LaCr2Ga2 (I4/mmm)

This crystal was derived from YCr2Si2 (I4/mmm) by replacing Si by Ga, then replacing Y by La.

VASP relaxed the cell in PBEsol, with PBE PAW potentials (Cr_pv, Ga_d, La), a 500 eV cutoff, Gaussian smearing of 0.1 eV. That geometry also served for r2SCAN (VASP).

Computing times, on virtual CPUs of a shared Intel Xeon server
Method | k-points | One run
PBEsol (VASP) | 10×10×10 | not given
r2SCAN (VASP) | 10×10×10 | not given
PBEsol+DMFT (w2dynamics) | 10×10×10 | 4.4 min on 8 CPUs
One run is the wall time to compute the 5-atom cell from scratch, at fixed geometry with those k-points, plus any analysis of its bands, orbitals and charges, which differs between methods. DMFT's k-points and times are for primitive cells, which can have fewer atoms, and one run covers its bands and all the iterations of its loop.

A machine-learned potential finds that this structure, once disturbed, distorts and gains at least 40 meV per atom. The density of states is a broadened average over interpolated bands, and can be 20% or more from the value at the Fermi level itself. Bulk LaCr2Ga2 was computed with one antiparallel order, which can lower its symmetry. At its relaxed geometry under PBEsol, the parallel order ends about 330 meV per magnetic atom higher, and no other order was tried.

Formation energy (eV/atom): PBEsol gives −0.056
Volume per atom (Å³): PBEsol gives 18.69
Density of states at E_F (states/eV per atom): PBEsol gives 0.89, r2SCAN gives 0.78

It has no band gap in PBEsol, and the states at the Fermi level are mainly Cr d. The machine-learned potential MACE-MPA-0 has no result, as it relaxes the crystal to another structure. Dynamical mean-field theory (PBEsol+DMFT in w2dynamics; U = 4.5 eV and J = 0.7 eV on Cr d; no 4f states) describes the paramagnet at 600 K. Such results depend on U and J. The paramagnet is a bad metal, in which d electrons of Cr scatter too strongly to form quasiparticles, so it has no mass enhancement. It has unscreened d moments of up to 3.8 μB.

The crystal is tetragonal, I4/mmm (No. 139), with a = 3.981 Å, c = 11.796 Å. Its sites are Ga 4e (0, 0, 0.3886); Cr 4d (0, 1/2, 1/4); La 2a (0, 0, 0).